Relaxed structures from a DFT study of interstitial Ru in Si (Fd-3m)

They can include metastable forms and reference structures, such as a clean host or a free molecule. Learned potentials proposed many of the starting structures, and made any amorphous part.

A periodic cell (RuSi128, net moment 2 μB), relaxed in r2SCAN:
129
Lattice="10.8887 -10.8887 0 10.8887 0 10.8887 0 -10.8887 10.8887" pbc="T T T"
Si 10.205 -8.845 2.042
Si 7.489 -6.127 2.041
Si 4.759 -3.404 2.043
Si 2.041 -0.685 2.043
Si 11.565 -12.927 3.408
Si 8.846 -10.207 3.402
Si 6.126 -7.487 3.402
Si 3.406 -4.768 3.408
Si 4.734 -0.71 4.732
Si 10.205 -11.566 4.768
Si 7.486 -8.847 4.765
Si 12.929 -8.844 4.765
Si 4.767 -6.128 4.768
Si 10.207 -6.126 4.766
Si 2.042 -3.403 4.761
Si 7.489 -3.403 4.765
Si 11.577 -15.645 6.129
Si 8.846 -12.933 6.126
Si 14.284 -12.937 6.129
Si 6.126 -10.207 6.126
Si 11.572 -10.207 6.126
Si 3.4 -7.487 6.126
Si 8.846 -7.487 6.126
Si 6.126 -4.761 6.126
Si 10.207 -14.292 7.488
Si 7.486 -11.57 7.485
Si 12.931 -11.569 7.488
Si 4.764 -8.847 7.485
Si 10.209 -8.847 7.485
Si 15.651 -8.846 7.486
Si 2.041 -6.125 7.488
Si 7.486 -6.124 7.485
Si 12.932 -6.127 7.482
Si 4.765 -3.402 7.489
Si 10.206 -3.401 7.482
Si 7.487 -0.68 7.486
Si 11.56 -18.371 8.849
Si 8.85 -15.662 8.848
Si 6.126 -12.932 8.844
Si 17.01 -12.921 8.85
Si 3.402 -10.207 8.845
Si 8.846 -10.206 8.845
Si 14.3 -10.212 8.85
Si 6.127 -7.487 8.845
Si 11.571 -7.486 8.845
Si 8.846 -4.761 8.844
Si 14.292 -15.653 8.85
Si 11.568 -12.93 8.85
Si 10.213 -17.008 10.212
Si 7.488 -14.293 10.205
Si 12.93 -14.292 10.209
Si 4.768 -11.566 10.205
Si 10.206 -11.567 10.207
Si 15.647 -11.574 10.213
Si 2.041 -8.845 10.204
Si 7.486 -8.847 10.208
Si 12.932 -8.848 10.205
Si 18.375 -8.847 10.212
Si 4.766 -6.127 10.207
Si 10.204 -6.128 10.205
Si 15.621 -6.093 10.239
Si 7.484 -3.401 10.205
Si 12.93 -3.403 10.217
Si 10.241 -0.712 10.239
Si 11.578 -21.09 11.578
Si 8.852 -18.37 11.561
Si 14.291 -18.374 11.568
Si 11.571 -15.65 11.572
Si 17.012 -15.652 11.568
Si 6.131 -15.644 11.578
Si 3.408 -12.925 11.567
Si 8.848 -12.93 11.568
Si 14.289 -12.933 11.572
Si 19.73 -12.938 11.578
Si 6.127 -10.206 11.571
Si 11.569 -10.209 11.568
Si 17.009 -10.212 11.56
Si 8.845 -7.487 11.572
Si 14.284 -7.491 11.578
Si 11.564 -4.769 11.566
Si 12.931 -17.014 12.929
Si 10.208 -14.291 12.93
Si 15.653 -14.292 12.93
Si 7.489 -11.568 12.931
Si 12.93 -11.569 12.929
Si 18.372 -11.567 12.93
Si 4.766 -8.844 12.931
Si 10.206 -8.85 12.931
Si 15.655 -8.849 12.93
Si 7.483 -6.126 12.931
Si 12.932 -6.12 12.931
Si 10.213 -3.402 12.93
Si 14.282 -21.09 14.282
Si 11.568 -18.371 14.29
Si 17.011 -18.372 14.3
Si 8.85 -15.653 14.29
Si 14.289 -15.649 14.288
Si 19.73 -15.643 14.282
Si 6.131 -12.939 14.282
Si 11.573 -12.933 14.288
Si 17.011 -12.929 14.291
Si 8.85 -10.211 14.3
Si 14.292 -10.21 14.291
Si 11.578 -7.491 14.282
Si 15.648 -17.008 15.648
Si 10.213 -11.574 15.647
Si 10.238 -6.095 15.621
Si 12.93 -14.291 15.654
Si 18.372 -14.291 15.653
Si 15.654 -11.568 15.655
Si 7.486 -8.847 15.651
Si 12.931 -8.849 15.653
Si 16.963 -21.146 16.964
Si 14.3 -18.372 17.009
Si 19.786 -18.324 16.964
Si 11.569 -15.653 17.012
Si 17.012 -15.661 17.009
Si 8.849 -12.92 17.009
Si 14.291 -12.93 17.012
Si 11.56 -10.21 17.009
Ru 18.377 -19.735 18.366
Si 18.373 -17.013 18.374
Si 15.655 -14.293 18.371
Si 12.928 -11.566 18.371
Si 10.209 -8.848 18.375
Si 14.281 -15.642 19.729
Si 11.58 -12.941 19.729
Si 19.785 -21.146 19.788
Si 16.964 -18.326 19.787

A periodic cell (RuSi128, charge -1, net moment 1 μB), relaxed in r2SCAN:
129
Lattice="10.8887 -10.8887 0 10.8887 0 10.8887 0 -10.8887 10.8887" pbc="T T T"
Si 10.204 -8.843 2.036
Si 7.487 -6.123 2.036
Si 4.769 -3.406 2.036
Si 2.038 -0.684 2.036
Si 11.568 -12.931 3.404
Si 8.846 -10.21 3.397
Si 6.124 -7.486 3.396
Si 3.403 -4.763 3.398
Si 10.206 -11.568 4.764
Si 7.485 -8.848 4.759
Si 12.948 -8.842 4.762
Si 4.764 -6.125 4.761
Si 10.21 -6.124 4.758
Si 2.042 -3.406 4.764
Si 7.487 -3.398 4.758
Si 4.768 -0.665 4.763
Si 11.559 -15.658 6.117
Si 8.846 -12.938 6.119
Si 14.292 -12.923 6.118
Si 6.125 -10.212 6.121
Si 11.577 -10.205 6.117
Si 3.4 -7.487 6.121
Si 8.848 -7.486 6.12
Si 6.125 -4.76 6.12
Si 10.216 -14.287 7.483
Si 7.487 -11.574 7.481
Si 12.924 -11.574 7.481
Si 10.21 -8.85 7.481
Si 15.6 -8.903 7.535
Si 4.763 -8.848 7.482
Si 2.038 -6.123 7.481
Si 7.485 -6.125 7.481
Si 12.951 -6.131 7.477
Si 4.763 -3.398 7.48
Si 10.206 -3.404 7.479
Si 7.481 -0.659 7.476
Si 11.56 -18.375 8.835
Si 14.289 -15.649 8.841
Si 6.123 -12.939 8.836
Si 11.569 -12.929 8.841
Si 17.015 -12.922 8.836
Si 3.402 -10.209 8.845
Si 8.85 -10.213 8.842
Si 6.125 -7.487 8.845
Si 11.576 -7.486 8.836
Si 8.847 -4.765 8.845
Si 8.872 -15.627 8.868
Si 14.268 -10.233 8.866
Si 10.213 -17.016 10.209
Si 7.483 -14.288 10.209
Si 12.927 -14.29 10.205
Si 4.769 -11.571 10.201
Si 10.211 -11.572 10.205
Si 15.656 -11.573 10.208
Si 7.488 -8.852 10.204
Si 2.038 -8.842 10.2
Si 12.926 -8.846 10.208
Si 18.369 -8.842 10.182
Si 4.761 -6.123 10.203
Si 10.21 -6.131 10.201
Si 15.658 -6.132 10.18
Si 7.48 -3.402 10.201
Si 12.928 -3.402 10.206
Si 10.208 -0.682 10.206
Si 11.568 -21.094 11.565
Si 8.84 -18.376 11.557
Si 14.294 -18.378 11.567
Si 6.121 -15.659 11.556
Si 11.567 -15.653 11.563
Si 17.017 -15.659 11.568
Si 3.406 -12.93 11.565
Si 8.845 -12.931 11.56
Si 14.292 -12.929 11.56
Si 19.732 -12.932 11.565
Si 6.121 -10.204 11.569
Si 11.571 -10.208 11.562
Si 17.015 -10.203 11.557
Si 8.844 -7.486 11.567
Si 14.297 -7.485 11.557
Si 11.569 -4.768 11.565
Si 12.924 -17.015 12.918
Si 10.21 -14.287 12.922
Si 15.653 -14.287 12.916
Si 7.485 -11.575 12.916
Si 12.928 -11.574 12.922
Si 18.369 -11.568 12.924
Si 4.766 -8.843 12.945
Si 10.215 -8.848 12.918
Si 15.651 -8.85 12.925
Si 7.484 -6.131 12.944
Si 12.934 -6.13 12.926
Si 10.21 -3.402 12.925
Si 14.288 -21.101 14.284
Si 11.573 -18.378 14.288
Si 17.015 -18.377 14.309
Si 8.849 -15.649 14.285
Si 14.271 -15.632 14.264
Si 19.737 -15.65 14.285
Si 6.123 -12.924 14.287
Si 11.569 -12.931 14.289
Si 17.015 -12.937 14.287
Si 8.87 -10.232 14.262
Si 14.289 -10.213 14.286
Si 11.564 -7.485 14.288
Si 15.607 -16.966 15.6
Si 15.652 -11.574 15.648
Si 7.535 -8.902 15.595
Si 12.928 -8.85 15.647
Si 12.925 -14.288 15.652
Si 18.371 -14.308 15.651
Si 10.213 -11.574 15.651
Si 10.187 -6.134 15.651
Si 17.011 -21.078 17.008
Si 14.314 -18.38 17.012
Ru 17.024 -18.376 17.033
Si 19.709 -18.372 17.011
Si 11.574 -15.658 17.014
Si 17.019 -15.672 17.01
Si 8.843 -12.923 17.013
Si 14.295 -12.937 17.014
Si 11.562 -10.204 17.013
Si 18.432 -16.957 18.426
Si 15.658 -14.314 18.364
Si 12.931 -11.568 18.367
Si 10.185 -8.841 18.363
Si 19.738 -21.099 19.733
Si 17.015 -18.375 19.708
Si 14.288 -15.65 19.733
Si 11.569 -12.93 19.728

A periodic cell (RuSi128, charge +1, net moment 1 μB), relaxed in r2SCAN:
129
Lattice="10.8887 -10.8887 0 10.8887 0 10.8887 0 -10.8887 10.8887" pbc="T T T"
Si 10.211 -8.851 2.047
Si 4.759 -3.4 2.047
Si 2.036 -0.685 2.039
Si 7.485 -6.126 2.055
Si 11.569 -12.93 3.405
Si 8.849 -10.211 3.407
Si 6.124 -7.487 3.413
Si 3.4 -4.761 3.408
Si 10.209 -11.571 4.766
Si 7.488 -8.851 4.767
Si 12.942 -8.852 4.755
Si 4.761 -6.122 4.767
Si 10.208 -6.124 4.771
Si 2.039 -3.401 4.766
Si 7.486 -3.401 4.772
Si 4.758 -0.668 4.755
Si 11.564 -15.658 6.126
Si 8.842 -12.935 6.126
Si 14.295 -12.926 6.128
Si 6.123 -10.208 6.126
Si 11.571 -10.204 6.127
Si 3.404 -7.487 6.126
Si 8.844 -7.485 6.127
Si 6.125 -4.765 6.126
Si 10.22 -14.279 7.481
Si 7.484 -11.57 7.483
Si 12.916 -11.581 7.481
Si 4.761 -8.849 7.488
Si 10.205 -8.847 7.485
Si 2.044 -6.125 7.484
Si 7.487 -6.123 7.488
Si 12.94 -6.116 7.497
Si 4.765 -3.403 7.484
Si 10.206 -3.402 7.492
Si 7.493 -0.667 7.496
Si 15.607 -8.892 7.553
Si 11.565 -18.37 8.841
Si 14.29 -15.65 8.848
Si 6.129 -12.935 8.843
Si 17.009 -12.925 8.843
Si 3.402 -10.209 8.849
Si 8.848 -10.211 8.847
Si 6.124 -7.486 8.844
Si 11.572 -7.491 8.844
Si 8.846 -4.764 8.85
Si 8.881 -15.619 8.879
Si 11.567 -12.93 8.86
Si 14.256 -10.242 8.879
Si 10.212 -17.025 10.218
Si 7.475 -14.288 10.22
Si 12.931 -14.293 10.212
Si 4.761 -11.574 10.205
Si 10.205 -11.567 10.213
Si 15.662 -11.573 10.219
Si 18.385 -8.858 10.215
Si 2.036 -8.849 10.203
Si 7.485 -8.848 10.203
Si 12.925 -8.838 10.22
Si 4.764 -6.125 10.203
Si 10.211 -6.123 10.206
Si 15.64 -6.114 10.214
Si 7.487 -3.397 10.204
Si 12.925 -3.397 10.216
Si 10.213 -0.686 10.217
Si 11.57 -21.096 11.571
Si 8.845 -18.373 11.581
Si 14.292 -18.375 11.562
Si 6.126 -15.655 11.581
Si 17.014 -15.654 11.563
Si 11.563 -15.649 11.568
Si 3.402 -12.929 11.571
Si 8.849 -12.935 11.568
Si 14.287 -12.926 11.568
Si 19.735 -12.931 11.571
Si 6.123 -10.207 11.562
Si 11.571 -10.21 11.569
Si 17.012 -10.207 11.581
Si 8.844 -7.486 11.563
Si 14.293 -7.488 11.581
Si 11.568 -4.764 11.57
Si 12.919 -17.022 12.914
Si 10.206 -14.293 12.932
Si 15.66 -14.283 12.915
Si 7.477 -11.578 12.916
Si 12.93 -11.568 12.932
Si 18.378 -11.573 12.936
Si 4.754 -8.855 12.929
Si 10.215 -8.839 12.917
Si 15.652 -8.848 12.943
Si 7.493 -6.116 12.931
Si 12.926 -6.12 12.936
Si 10.213 -3.398 12.927
Si 14.285 -21.103 14.281
Si 11.57 -18.369 14.297
Si 17.013 -18.376 14.278
Si 8.849 -15.649 14.298
Si 14.257 -15.621 14.254
Si 19.742 -15.645 14.281
Si 6.13 -12.929 14.296
Si 11.568 -12.93 14.287
Si 17.008 -12.933 14.296
Si 8.879 -10.242 14.254
Si 14.288 -10.213 14.298
Si 11.568 -7.492 14.297
Si 15.604 -16.966 15.594
Si 18.378 -14.305 15.644
Si 7.535 -8.895 15.594
Si 10.195 -6.12 15.643
Si 12.921 -14.283 15.659
Si 10.216 -11.577 15.659
Si 15.651 -11.572 15.66
Si 12.929 -8.849 15.66
Si 17.017 -21.09 17.014
Si 14.295 -18.372 17.017
Ru 17.014 -18.372 17.032
Si 19.732 -18.38 17.015
Si 11.571 -15.653 17.017
Si 17.01 -15.659 17.016
Si 8.846 -12.926 17.017
Si 14.291 -12.934 17.017
Si 11.567 -10.21 17.017
Si 18.421 -16.97 18.442
Si 15.643 -14.304 18.386
Si 12.93 -11.571 18.381
Si 10.197 -8.857 18.385
Si 14.282 -15.645 19.749
Si 11.568 -12.931 19.737
Si 19.743 -21.105 19.751
Si 17.014 -18.375 19.763

A periodic cell (RuSi54, net moment 2 μB), relaxed in r2SCAN with forces of up to 0.13 eV/Å left:
55
Lattice="8.1665 -8.1665 0 8.1665 0 8.1665 0 -8.1665 8.1665" pbc="T T T"
Si 7.49 -6.126 2.038
Si 4.763 -3.403 2.041
Si 2.042 -0.674 2.039
Si 8.847 -10.209 3.402
Si 6.124 -7.487 3.402
Si 3.402 -4.764 3.407
Si 7.485 -8.849 4.754
Si 10.161 -6.168 4.805
Si 4.765 -6.127 4.761
Si 2.04 -3.402 4.761
Si 7.493 -3.395 4.769
Si 4.77 -0.671 4.768
Si 8.848 -12.933 6.127
Si 6.143 -10.189 6.149
Si 11.571 -10.208 6.127
Si 3.4 -7.486 6.126
Si 8.826 -7.508 6.15
Si 6.125 -4.763 6.128
Si 7.485 -11.579 7.482
Si 4.752 -8.849 7.482
Si 10.217 -8.848 7.483
Si 2.038 -6.129 7.49
Si 7.485 -6.117 7.484
Si 12.934 -6.131 7.481
Si 4.769 -3.397 7.489
Si 10.203 -3.399 7.481
Si 7.487 -0.679 7.49
Si 11.571 -12.929 8.841
Si 8.825 -10.188 8.826
Si 14.294 -10.205 8.85
Si 6.144 -7.51 8.826
Si 8.846 -15.653 8.852
Si 6.123 -12.931 8.851
Si 3.402 -10.21 8.852
Si 11.57 -7.486 8.852
Si 8.848 -4.764 8.852
Si 10.162 -11.529 10.147
Si 4.808 -6.168 10.147
Si 12.93 -8.855 10.205
Si 7.485 -8.848 10.213
Si 10.208 -6.127 10.207
Si 7.48 -3.401 10.204
Si 11.575 -15.651 11.575
Si 8.844 -12.924 11.575
Ru 11.571 -12.93 11.579
Si 14.294 -12.937 11.573
Si 6.125 -10.207 11.574
Si 11.564 -10.21 11.574
Si 8.847 -7.488 11.573
Si 10.202 -8.857 12.934
Si 7.479 -6.133 12.935
Si 12.973 -11.531 12.97
Si 14.296 -15.657 14.304
Si 11.568 -12.932 14.3
Si 8.843 -10.204 14.304

A periodic cell (RuSi54, charge +2), relaxed in HSE06:
55
Lattice="8.1665 -8.1665 0 8.1665 0 8.1665 0 -8.1665 8.1665" pbc="T T T"
Si 7.497 -6.13 2.015
Si 4.768 -3.394 2.033
Si 2.042 -0.663 2.024
Si 8.871 -10.204 3.4
Si 6.134 -7.472 3.397
Si 3.413 -4.752 3.395
Si 7.502 -8.837 4.723
Si 4.773 -6.109 4.739
Si 10.167 -6.155 4.805
Si 2.062 -3.397 4.752
Si 7.509 -3.374 4.756
Si 4.796 -0.666 4.782
Si 8.877 -12.916 6.126
Si 6.172 -10.175 6.137
Si 11.58 -10.207 6.122
Si 3.417 -7.474 6.096
Si 8.832 -7.511 6.148
Si 6.138 -4.754 6.096
Si 7.496 -11.585 7.479
Si 4.738 -8.851 7.456
Si 10.245 -8.84 7.485
Si 2.055 -6.14 7.49
Si 7.502 -6.081 7.465
Si 12.956 -6.131 7.478
Si 4.807 -3.382 7.479
Si 10.201 -3.377 7.469
Si 7.506 -0.671 7.473
Si 8.852 -15.652 8.836
Si 6.128 -12.916 8.849
Si 11.553 -12.87 8.831
Si 3.413 -10.204 8.844
Si 14.32 -10.189 8.833
Si 8.783 -10.13 8.802
Si 6.149 -7.504 8.761
Si 8.863 -4.754 8.846
Si 11.577 -7.471 8.851
Si 10.147 -11.492 10.129
Si 7.466 -8.805 10.216
Si 12.964 -8.838 10.182
Si 4.834 -6.178 10.159
Si 10.223 -6.107 10.199
Si 7.499 -3.376 10.192
Si 8.852 -12.92 11.543
Si 14.322 -12.949 11.54
Si 11.575 -10.198 11.525
Si 11.597 -15.653 11.561
Ru 11.621 -12.927 11.576
Si 6.127 -10.197 11.556
Si 8.859 -7.467 11.554
Si 10.204 -8.852 12.926
Si 12.983 -11.519 12.979
Si 7.501 -6.13 12.956
Si 14.312 -15.65 14.303
Si 11.582 -12.926 14.302
Si 8.852 -10.194 14.289

A periodic cell (RuSi54, charge +1, net moment 1 μB), relaxed in HSE06:
55
Lattice="8.1665 -8.1665 0 8.1665 0 8.1665 0 -8.1665 8.1665" pbc="T T T"
Si 7.514 -6.121 2.031
Si 4.776 -3.391 2.042
Si 2.048 -0.645 2.029
Si 8.859 -10.19 3.389
Si 6.139 -7.48 3.39
Si 3.414 -4.752 3.4
Si 7.5 -8.835 4.741
Si 4.779 -6.117 4.739
Si 2.051 -3.386 4.741
Si 10.195 -6.133 4.825
Si 7.516 -3.379 4.762
Si 4.79 -0.644 4.762
Si 8.857 -12.92 6.1
Si 6.157 -10.179 6.134
Si 11.582 -10.19 6.098
Si 3.415 -7.48 6.098
Si 8.837 -7.493 6.14
Si 6.139 -4.753 6.099
Si 7.492 -11.587 7.468
Si 4.747 -8.845 7.467
Si 10.247 -8.83 7.471
Si 2.044 -6.126 7.457
Si 7.501 -6.085 7.474
Si 12.955 -6.128 7.504
Si 4.788 -3.377 7.453
Si 10.206 -3.379 7.504
Si 7.499 -0.669 7.48
Si 8.858 -15.638 8.831
Si 11.584 -12.917 8.786
Si 8.82 -10.161 8.786
Si 14.304 -10.199 8.83
Si 6.171 -7.516 8.786
Si 6.139 -12.919 8.86
Si 3.415 -10.193 8.862
Si 11.58 -7.481 8.863
Si 8.856 -4.754 8.863
Si 10.175 -11.519 10.103
Si 4.82 -6.153 10.103
Si 12.95 -8.858 10.197
Si 7.498 -8.836 10.205
Si 10.221 -6.115 10.209
Si 7.483 -3.381 10.198
Si 11.599 -15.622 11.546
Si 8.871 -12.902 11.545
Si 14.293 -12.94 11.539
Si 11.559 -10.216 11.541
Ru 11.584 -12.917 11.567
Si 6.138 -10.193 11.565
Si 8.857 -7.479 11.565
Si 10.206 -8.86 12.93
Si 7.48 -6.126 12.93
Si 12.965 -11.542 12.992
Si 14.306 -15.641 14.307
Si 8.855 -10.199 14.306
Si 11.578 -12.922 14.35

A periodic cell (RuSi54, net moment 2 μB), relaxed in HSE06:
55
Lattice="8.1665 -8.1665 0 8.1665 0 8.1665 0 -8.1665 8.1665" pbc="T T T"
Si 7.486 -6.124 2.039
Si 4.765 -3.402 2.04
Si 2.02 -0.702 2.017
Si 8.846 -10.21 3.412
Si 6.126 -7.488 3.406
Si 3.401 -4.763 3.405
Si 7.485 -8.848 4.764
Si 4.763 -6.125 4.759
Si 10.205 -6.119 4.758
Si 2.042 -3.403 4.764
Si 7.486 -3.401 4.759
Si 4.769 -0.679 4.758
Si 8.842 -12.929 6.13
Si 6.125 -10.216 6.128
Si 11.569 -10.202 6.127
Si 3.402 -7.488 6.126
Si 8.851 -7.487 6.128
Si 6.125 -4.764 6.125
Si 7.489 -11.566 7.483
Si 4.764 -8.847 7.481
Si 10.207 -8.848 7.481
Si 2.043 -6.125 7.481
Si 7.484 -6.125 7.482
Si 12.932 -6.123 7.492
Si 4.763 -3.405 7.481
Si 10.186 -3.383 7.507
Si 7.505 -0.704 7.507
Si 8.847 -15.645 8.849
Si 6.13 -12.925 8.844
Si 3.411 -10.209 8.85
Si 8.848 -10.207 8.843
Si 11.566 -7.49 8.843
Si 11.564 -12.927 8.852
Si 14.28 -10.21 8.851
Si 6.129 -7.492 8.852
Si 8.846 -4.774 8.851
Si 10.204 -11.565 10.195
Si 7.49 -8.851 10.196
Si 12.928 -8.847 10.207
Si 4.763 -6.126 10.199
Si 10.209 -6.128 10.206
Si 7.504 -3.384 10.184
Si 11.522 -15.696 11.528
Si 14.335 -12.892 11.53
Si 8.854 -12.923 11.564
Si 6.131 -10.199 11.565
Si 11.563 -10.218 11.566
Si 8.84 -7.494 11.565
Ru 12.932 -14.291 12.92
Si 12.925 -11.571 12.926
Si 10.208 -8.849 12.926
Si 7.489 -6.131 12.926
Si 8.846 -10.209 14.287
Si 14.335 -15.695 14.353
Si 11.523 -12.89 14.352

A periodic cell (RuSi54, charge -1, net moment 1 μB), relaxed in HSE06:
55
Lattice="8.1665 -8.1665 0 8.1665 0 8.1665 0 -8.1665 8.1665" pbc="T T T"
Si 7.508 -6.107 2.028
Si 4.778 -3.388 2.031
Si 2.061 -0.652 2.028
Si 8.855 -10.192 3.386
Si 6.139 -7.481 3.387
Si 3.413 -4.752 3.4
Si 4.78 -6.12 4.75
Si 7.5 -8.834 4.756
Si 10.178 -6.148 4.775
Si 2.048 -3.384 4.751
Si 7.51 -3.395 4.751
Si 4.775 -0.652 4.75
Si 8.854 -12.921 6.118
Si 6.152 -10.182 6.136
Si 11.583 -10.192 6.12
Si 3.413 -7.481 6.12
Si 8.848 -7.484 6.134
Si 6.138 -4.752 6.12
Si 7.498 -11.562 7.476
Si 4.774 -8.836 7.477
Si 10.224 -8.832 7.475
Si 2.063 -6.104 7.477
Si 7.502 -6.108 7.474
Si 12.934 -6.105 7.463
Si 4.762 -3.404 7.479
Si 10.227 -3.399 7.465
Si 7.496 -0.672 7.482
Si 8.862 -15.635 8.836
Si 6.131 -12.922 8.84
Si 3.411 -10.199 8.841
Si 8.845 -10.182 8.825
Si 14.295 -10.207 8.838
Si 6.157 -7.49 8.825
Si 11.586 -7.473 8.841
Si 8.862 -4.747 8.843
Si 11.578 -12.925 8.856
Si 10.18 -11.524 10.117
Si 4.818 -6.152 10.112
Si 12.933 -8.854 10.198
Si 7.501 -8.835 10.2
Si 10.218 -6.117 10.196
Si 7.482 -3.4 10.199
Si 11.592 -15.621 11.555
Si 8.873 -12.912 11.557
Ru 11.596 -12.918 11.577
Si 14.283 -12.931 11.561
Si 6.14 -10.193 11.569
Si 11.569 -10.219 11.559
Si 8.857 -7.478 11.571
Si 12.992 -11.514 12.949
Si 10.221 -8.855 12.92
Si 7.482 -6.112 12.917
Si 14.304 -15.642 14.295
Si 11.58 -12.918 14.261
Si 8.855 -10.2 14.295

A periodic cell (RuSi54, charge -2), relaxed in HSE06:
55
Lattice="8.1665 -8.1665 0 8.1665 0 8.1665 0 -8.1665 8.1665" pbc="T T T"
Si 7.506 -6.103 2.034
Si 4.776 -3.385 2.019
Si 2.074 -0.64 2.04
Si 8.858 -10.191 3.379
Si 6.133 -7.487 3.381
Si 3.414 -4.754 3.393
Si 2.047 -3.385 4.75
Si 7.502 -3.396 4.742
Si 4.76 -0.637 4.733
Si 7.502 -8.833 4.758
Si 4.778 -6.124 4.751
Si 10.159 -6.142 4.77
Si 8.854 -12.923 6.124
Si 6.158 -10.178 6.143
Si 11.586 -10.189 6.118
Si 3.408 -7.489 6.121
Si 8.853 -7.483 6.13
Si 6.135 -4.752 6.125
Si 12.926 -6.098 7.448
Si 10.233 -3.405 7.448
Si 7.508 -11.549 7.481
Si 4.783 -8.831 7.476
Si 10.216 -8.838 7.472
Si 2.071 -6.1 7.487
Si 7.497 -6.123 7.472
Si 4.752 -3.41 7.491
Si 7.491 -0.672 7.483
Si 8.863 -15.635 8.842
Si 6.134 -12.923 8.831
Si 3.405 -10.193 8.832
Si 8.864 -10.193 8.847
Si 14.292 -10.211 8.848
Si 6.149 -7.484 8.84
Si 11.588 -7.478 8.833
Si 8.857 -4.747 8.831
Si 11.58 -12.929 8.88
Si 10.174 -11.541 10.127
Si 4.834 -6.141 10.112
Si 12.913 -8.869 10.209
Si 7.502 -8.839 10.195
Si 10.215 -6.118 10.186
Si 7.479 -3.413 10.208
Si 11.583 -15.578 11.564
Si 8.877 -12.916 11.567
Ru 11.621 -12.914 11.588
Si 14.264 -12.922 11.576
Si 11.58 -10.261 11.579
Si 6.131 -10.187 11.565
Si 8.857 -7.482 11.566
Si 10.23 -8.868 12.902
Si 7.481 -6.105 12.904
Si 13.019 -11.499 12.959
Si 11.583 -12.914 14.23
Si 14.302 -15.639 14.287
Si 8.853 -10.199 14.288

A periodic cell (RuSi54, charge +4), relaxed in HSE06:
55
Lattice="8.1665 -8.1665 0 8.1665 0 8.1665 0 -8.1665 8.1665" pbc="T T T"
Si 7.473 -6.132 2.043
Si 4.755 -3.416 2.044
Si 2.009 -0.716 2.029
Si 8.846 -10.209 3.431
Si 6.121 -7.484 3.389
Si 3.404 -4.769 3.39
Si 7.477 -8.839 4.768
Si 4.764 -6.126 4.766
Si 10.183 -6.119 4.789
Si 2.05 -3.412 4.768
Si 7.475 -3.411 4.777
Si 4.771 -0.703 4.792
Si 8.853 -12.909 6.141
Si 6.147 -10.204 6.14
Si 11.546 -10.215 6.141
Si 3.413 -7.477 6.115
Si 8.839 -7.508 6.141
Si 6.114 -4.773 6.114
Si 7.503 -11.555 7.495
Si 10.191 -8.862 7.494
Si 4.761 -8.838 7.486
Si 2.053 -6.127 7.487
Si 7.473 -6.123 7.486
Si 12.93 -6.126 7.478
Si 4.766 -3.413 7.486
Si 10.154 -3.353 7.569
Si 7.538 -0.734 7.569
Si 8.864 -15.625 8.844
Si 6.14 -12.915 8.811
Si 11.552 -12.912 8.847
Si 3.43 -10.195 8.843
Si 8.846 -10.208 8.845
Si 14.262 -10.224 8.845
Si 6.142 -7.505 8.847
Si 11.554 -7.502 8.81
Si 8.83 -4.795 8.846
Si 10.2 -11.559 10.198
Si 7.495 -8.855 10.199
Si 12.937 -8.834 10.208
Si 4.761 -6.127 10.187
Si 10.222 -6.12 10.209
Si 7.519 -3.37 10.194
Si 11.534 -15.685 11.507
Si 8.849 -12.911 11.528
Si 14.325 -12.899 11.508
Si 6.142 -10.205 11.529
Si 11.553 -10.21 11.529
Si 8.846 -7.504 11.53
Si 10.22 -8.839 12.944
Ru 12.935 -14.286 12.951
Si 12.917 -11.545 12.961
Si 7.512 -6.139 12.96
Si 8.847 -10.209 14.245
Si 14.377 -15.739 14.31
Si 11.483 -12.844 14.308

A periodic cell (RuSi54, charge +3, net moment 1 μB), relaxed in HSE06:
55
Lattice="8.1665 -8.1665 0 8.1665 0 8.1665 0 -8.1665 8.1665" pbc="T T T"
Si 7.475 -6.132 2.043
Si 4.757 -3.412 2.045
Si 2.011 -0.711 2.025
Si 8.845 -10.209 3.428
Si 6.12 -7.484 3.399
Si 3.406 -4.769 3.4
Si 7.478 -8.842 4.759
Si 4.764 -6.126 4.759
Si 10.182 -6.117 4.783
Si 2.049 -3.409 4.759
Si 7.477 -3.411 4.776
Si 4.77 -0.701 4.784
Si 8.854 -12.911 6.138
Si 6.145 -10.205 6.138
Si 11.548 -10.214 6.138
Si 3.412 -7.478 6.119
Si 8.838 -7.507 6.138
Si 6.115 -4.773 6.119
Si 7.503 -11.556 7.489
Si 10.192 -8.861 7.49
Si 4.761 -8.838 7.481
Si 2.052 -6.129 7.481
Si 7.475 -6.121 7.481
Si 12.93 -6.126 7.485
Si 4.766 -3.412 7.481
Si 10.161 -3.355 7.557
Si 7.533 -0.731 7.556
Si 8.857 -15.626 8.845
Si 6.142 -12.913 8.822
Si 11.551 -12.913 8.848
Si 3.432 -10.198 8.847
Si 8.846 -10.208 8.849
Si 14.26 -10.219 8.846
Si 6.143 -7.504 8.848
Si 11.552 -7.503 8.822
Si 8.836 -4.794 8.846
Si 10.2 -11.561 10.196
Si 7.495 -8.854 10.197
Si 12.936 -8.838 10.21
Si 4.761 -6.128 10.188
Si 10.219 -6.12 10.21
Si 7.515 -3.375 10.189
Si 11.529 -15.689 11.513
Si 8.846 -12.912 11.538
Si 14.33 -12.896 11.514
Si 6.144 -10.207 11.54
Si 11.551 -10.21 11.539
Si 8.848 -7.504 11.54
Ru 12.934 -14.287 12.942
Si 10.218 -8.84 12.941
Si 12.92 -11.548 12.951
Si 7.512 -6.136 12.95
Si 14.368 -15.728 14.316
Si 11.492 -12.854 14.315
Si 8.848 -10.209 14.257
